Computed properties of MgZn3Se2Te2 (Pmm2)

MgZn3Se2Te2 was built from CdZn3Se2Te2 (Pmm2; itself made from ZnTe by substitution) by replacing Cd by Mg.

The geometry is from PBEsol (VASP, 450 eV cutoff) under symmetry constraints. Single-point runs followed with the hybrid HSE06 (VASP). Values from the machine-learned potential PET-OMat-S+D3(BJ) follow a separate relaxation.

Computing times, on virtual CPUs of a shared Intel Xeon server
Method | k-points | One run
PBEsol (VASP) | 6×6×2 | not given
TASK (GPAW) | 6×6×2 | 9.4 min on 2 CPUs
HSE06 (VASP) | 4×4×1 | not given
r2SCANh (VASP) | 4×4×1 | not given
PET-OMat-S+D3(BJ) | n/a | under 1 s on 1 CPU
One run is the wall time to compute the 8-atom cell from scratch, at fixed geometry with those k-points, plus any analysis of its bands, orbitals and charges, which differs between methods.

Spin-orbit coupling is left out of the properties listed below, though the crystal holds Te.

Property | Method and value
Band gap (eV) | PBEsol gives 1.11, HSE06 gives 2.20
Formation energy (eV/atom) | PBEsol gives −0.627, PET-OMat-S+D3(BJ) gives −0.622
Volume per atom (Å³) | PBEsol gives 26.17, PET-OMat-S+D3(BJ) gives 26.30
Bulk modulus (GPa) | PBEsol gives 53, PET-OMat-S+D3(BJ) gives 51
Harmonic-mean electron mass (m_e) | PBEsol gives 0.104
Harmonic-mean hole mass (m_e) | PBEsol gives 0.26

In PBEsol the gap is direct; the valence edge is mainly Te p; the conduction edge is mainly Zn s, Se s and Te s.

At 0 K, PBEsol finds no imaginary vibration at the zone centre.

data_MgZn3Se2Te2
_symmetry_space_group_name_H-M 'Pmm2'
_symmetry_Int_Tables_number 25
_cell_length_a 4.188
_cell_length_b 4.212
_cell_length_c 11.867
_cell_angle_alpha 90
_cell_angle_beta 90
_cell_angle_gamma 90
loop_
_atom_site_label
_atom_site_fract_x
_atom_site_fract_y
_atom_site_fract_z
Zn1 0 0 0.2687
Zn2 0.5 0.5 0.4919
Zn3 0.5 0.5 0.0079
Se1 0.5 0 0.3815
Se2 0 0.5 0.6041
Mg1 0 0 0.7284
Te1 0.5 0 0.8784
Te2 0 0.5 0.1392